Tetragonal SrRh2GeP from first principles

This crystal was modelled from BaRh2GeP (I4mm) by replacing Ba by Sr.

PBEsol: plane-wave DFT (our DFT code), gave the structure
HSE06: hybrid DFT (our DFT code), relaxed for itself

Computing times, on virtual CPUs of a shared AMD EPYC server
Method | k-points | One run
PBEsol (our DFT code) | 10×10×10 | 39 s on 1 CPU
r2SCAN+rVV10 (VASP) | 10×10×10 | not given
HSE06 (our DFT code) | 8×8×8 | 71 s on 6 CPUs
One run is the wall time to compute the 5-atom cell from scratch, at fixed geometry with those k-points, plus any analysis of its bands, orbitals and charges, which differs between methods.

The formation energy's elemental references include orthorhombic P. The plasma energy is the unscreened one, from the bands' slopes on the Fermi surface, which was sampled on a fine grid of its own, and not on the k-mesh. It is not the plasmon's energy, which is shifted by transitions between bands. Among metals that have been measured, Drude fits to optical data mostly come within 10% of such values for simple and noble metals. They are up to about 40% lower for transition metals and their compounds, and lower still for strongly correlated ones. The mean over directions is a root mean square. The resistivity is only the part that phonons cause in a perfect, ordered crystal, by the Boltzmann equation with harmonic phonons and no thermal expansion. In tests, half of 74 compounds measured 1.1 to 2 times r2SCAN's value, or 1.2 to 2.1 times PBEsol's, in part from their defects. A quarter measured more, carbides often several times as much, and a few about a third less than was computed. The mean over directions is the inverse of the mean conductivity, and is near a polycrystal's value. HSE06 tends to make a metal's bands too wide and its moments too large, so a GGA is often nearer to measurement.

Property | PBEsol | HSE06
Formation energy (eV/atom) | −0.915 | −1.022
Volume per atom (Å³) | 17.60 | 17.94
Resistivity from phonons at 300 K (mean over directions), in μΩ cm | 29.2 | n/a
Drude plasma energy (mean over directions), in eV | 3.78 | n/a

It has no band gap in PBEsol. It has none in HSE06 either. BEEF-vdW in the program VASP disagrees on the volume per atom, giving 19.60 Å³.

At 0 K, PBEsol finds no imaginary vibration in a supercell of 320 atoms.

data_SrRh2GeP
_symmetry_space_group_name_H-M 'I4mm'
_symmetry_Int_Tables_number 107
_cell_length_a 4.058
_cell_length_b 4.058
_cell_length_c 10.689
_cell_angle_alpha 90
_cell_angle_beta 90
_cell_angle_gamma 90
loop_
_atom_site_label
_atom_site_fract_x
_atom_site_fract_y
_atom_site_fract_z
P1 0 0 0.3726
Ge1 0 0 0.6317
Rh1 0 0.5 0.2624
Sr1 0 0 0.0019